Computed properties of MgIr4Zn2Ga (P4/mmm)

MgIr4Zn2Ga was built from MgPd4Zn2Ga (P4/mmm) by replacing Pd by Ir.

Structure relaxed by r2SCAN in our DFT code. Relaxed separately: the hybrid HSE06 (our DFT code) and PBEsol (our DFT code).

Computing times, on virtual CPUs of a shared AMD EPYC server
Method | k-points | One run
r2SCAN (our DFT code) | 10×10×6 | 81 s on 1 CPU
PBEsol (our DFT code) | 10×10×6 | 52 s on 1 CPU
r2SCAN+SOC (our DFT code) | 10×10×6 | 78 s on 2 CPUs
HSE06 (our DFT code) | 8×8×5 | 41 s on 6 CPUs
One run is the wall time to compute the 8-atom cell from scratch, at fixed geometry with those k-points, plus any analysis of its bands, orbitals and charges, which differs between methods.

The resistivity is only the part that phonons cause in a perfect, ordered crystal, by the Boltzmann equation with harmonic phonons and no thermal expansion. In tests, half of 74 compounds measured 1.1 to 2 times r2SCAN's value, or 1.2 to 2.1 times PBEsol's, in part from their defects. A quarter measured more, carbides often several times as much, and a few about a third less than was computed. Spin-orbit coupling is left out, and can matter with Ir: in tests with Ta, W, Re, Ir and Pt, leaving it out put the resistivity 4 to 36% low. The mean over directions is the inverse of the mean conductivity, and is near a polycrystal's value. HSE06 tends to make a metal's bands too wide and its moments too large, so a GGA is often nearer to measurement.

{"space_group": "P4/mmm (No. 123)", "abc_angstrom": [4.273, 4.273, 6.062], "angles": [90, 90, 90], "sites": [["Mg", "1a", 0, 0, 0], ["Zn", "1b", 0, 0, 0.5], ["Zn", "1c", 0.5, 0.5, 0], ["Ga", "1d", 0.5, 0.5, 0.5], ["Ir", "4i", 0, 0.5, 0.2573]]}

Formation energy (eV/atom): r2SCAN gives −0.336, HSE06 gives −0.415, PBEsol gives −0.257
Volume per atom (Å³): r2SCAN gives 13.83, HSE06 gives 13.83, PBEsol gives 13.71
Resistivity from phonons at 300 K (mean over directions), in μΩ cm: r2SCAN gives 4.84, PBEsol gives 6.89
Bulk modulus (GPa): PBEsol gives 216

It has no band gap in r2SCAN, and the states at the Fermi level are mainly Ir d. It has none in HSE06 either. Local-orbital BLYP in the program SIESTA disagrees on the volume per atom, giving 15.01 Å³.

At 0 K, r2SCAN finds no imaginary vibration in a supercell of 144 atoms.